Relaxed structures: NaBr

Hydrostatic pressure was applied to NaBr. The atoms and the lattice relaxed at each pressure.

NaBr (Fm-3m), relaxed in RPBE (ABINIT):
{"group": "Fm-3m", "cell": {"a": 6.189}, "sites": [["Br", "4b", 0, 0, 0.5], ["Na", "4a", 0, 0, 0]]}

NaBr (Fm-3m), at 1.5 GPa, relaxed in RPBE (ABINIT):
{"group": "Fm-3m", "cell": {"a": 6.031}, "sites": [["Br", "4b", 0, 0, 0.5], ["Na", "4a", 0, 0, 0]]}

NaBr (Fm-3m), at 1.5 GPa, relaxed in PBE (CP2K):
{"group": "Fm-3m", "cell": {"a": 5.92}, "sites": [["Br", "4b", 0, 0, 0.5], ["Na", "4a", 0, 0, 0]]}

NaBr (Fm-3m), at 3 GPa, relaxed in RPBE (ABINIT):
{"group": "Fm-3m", "cell": {"a": 5.916}, "sites": [["Br", "4b", 0, 0, 0.5], ["Na", "4a", 0, 0, 0]]}

NaBr (Fm-3m), at 3 GPa, relaxed in PBE (CP2K):
{"group": "Fm-3m", "cell": {"a": 5.823}, "sites": [["Br", "4b", 0, 0, 0.5], ["Na", "4a", 0, 0, 0]]}

NaBr (Fm-3m), at 6 GPa, relaxed in r2SCAN (VASP):
{"group": "Fm-3m", "cell": {"a": 5.597}, "sites": [["Br", "4b", 0, 0, 0.5], ["Na", "4a", 0, 0, 0]]}

NaBr (Fm-3m), at 6 GPa, relaxed in RPBE (ABINIT):
{"group": "Fm-3m", "cell": {"a": 5.748}, "sites": [["Br", "4b", 0, 0, 0.5], ["Na", "4a", 0, 0, 0]]}

NaBr (Fm-3m), at 6 GPa, relaxed in PBE (CP2K):
{"group": "Fm-3m", "cell": {"a": 5.675}, "sites": [["Br", "4b", 0, 0, 0.5], ["Na", "4a", 0, 0, 0]]}
